Relaxed structures: Ba2ZrTiO6

In Ba2ZrTiO6, one Zr atom in 4 was replaced by Sb, Hf or Ta. All runs used one cell of 40 atoms, in which the atoms and the lattice relaxed.

Sb substituting for Zr in Ba2ZrTiO6 (Fm-3m), 1 in 4, spin-polarized, relaxed in r2SCAN (VASP):
{"group": "Pm-3m", "cell": {"a": 8.202}, "sites": [["Ba", "8g", 0.2499, 0.2499, 0.2499], ["O", "6e", 0, 0, 0.2428], ["O", "6f", 0.2421, 0.5, 0.5], ["O", "12h", 0, 0.2571, 0.5], ["Sb", "1b", 0.5, 0.5, 0.5], ["Ti", "1a", 0, 0, 0], ["Ti", "3c", 0, 0.5, 0.5], ["Zr", "3d", 0, 0, 0.5]]}

Sb substituting for Zr in Ba2ZrTiO6 (Fm-3m), 1 in 4, spin-polarized, relaxed in PBE (VASP):
{"group": "Pm-3m", "cell": {"a": 8.253}, "sites": [["Ba", "8g", 0.2497, 0.2497, 0.2497], ["O", "6e", 0, 0, 0.2429], ["O", "6f", 0.2409, 0.5, 0.5], ["O", "12h", 0, 0.2567, 0.5], ["Sb", "1b", 0.5, 0.5, 0.5], ["Ti", "1a", 0, 0, 0], ["Ti", "3c", 0, 0.5, 0.5], ["Zr", "3d", 0, 0, 0.5]]}

Hf substituting for Zr in Ba2ZrTiO6 (Fm-3m), 1 in 4, relaxed in r2SCAN (VASP):
{"group": "Pm-3m", "cell": {"a": 8.185}, "sites": [["Ba", "8g", 0.2504, 0.2504, 0.2504], ["Hf", "1b", 0.5, 0.5, 0.5], ["O", "6e", 0, 0, 0.2429], ["O", "6f", 0.2447, 0.5, 0.5], ["O", "12h", 0, 0.2574, 0.5], ["Ti", "1a", 0, 0, 0], ["Ti", "3c", 0, 0.5, 0.5], ["Zr", "3d", 0, 0, 0.5]]}

Hf substituting for Zr in Ba2ZrTiO6 (Fm-3m), 1 in 4, relaxed in PBE (VASP):
{"group": "Pm-3m", "cell": {"a": 8.233}, "sites": [["Ba", "8g", 0.2503, 0.2503, 0.2503], ["Hf", "1b", 0.5, 0.5, 0.5], ["O", "6e", 0, 0, 0.2431], ["O", "6f", 0.2446, 0.5, 0.5], ["O", "12h", 0, 0.2572, 0.5], ["Ti", "1a", 0, 0, 0], ["Ti", "3c", 0, 0.5, 0.5], ["Zr", "3d", 0, 0, 0.5]]}

Ta substituting for Zr in Ba2ZrTiO6 (Fm-3m), 1 in 4, spin-polarized, relaxed in r2SCAN (VASP):
{"group": "Pm-3m", "cell": {"a": 8.176}, "sites": [["Ba", "8g", 0.2493, 0.2493, 0.2493], ["O", "6e", 0, 0, 0.2435], ["O", "6f", 0.2532, 0.5, 0.5], ["O", "12h", 0, 0.2582, 0.5], ["Ta", "1b", 0.5, 0.5, 0.5], ["Ti", "1a", 0, 0, 0], ["Ti", "3c", 0, 0.5, 0.5], ["Zr", "3d", 0, 0, 0.5]]}

Ta substituting for Zr in Ba2ZrTiO6 (Fm-3m), 1 in 4, spin-polarized, relaxed in PBE (VASP):
{"group": "Pm-3m", "cell": {"a": 8.222}, "sites": [["Ba", "8g", 0.2493, 0.2493, 0.2493], ["O", "6e", 0, 0, 0.2437], ["O", "6f", 0.2532, 0.5, 0.5], ["O", "12h", 0, 0.2581, 0.5], ["Ta", "1b", 0.5, 0.5, 0.5], ["Ti", "1a", 0, 0, 0], ["Ti", "3c", 0, 0.5, 0.5], ["Zr", "3d", 0, 0, 0.5]]}
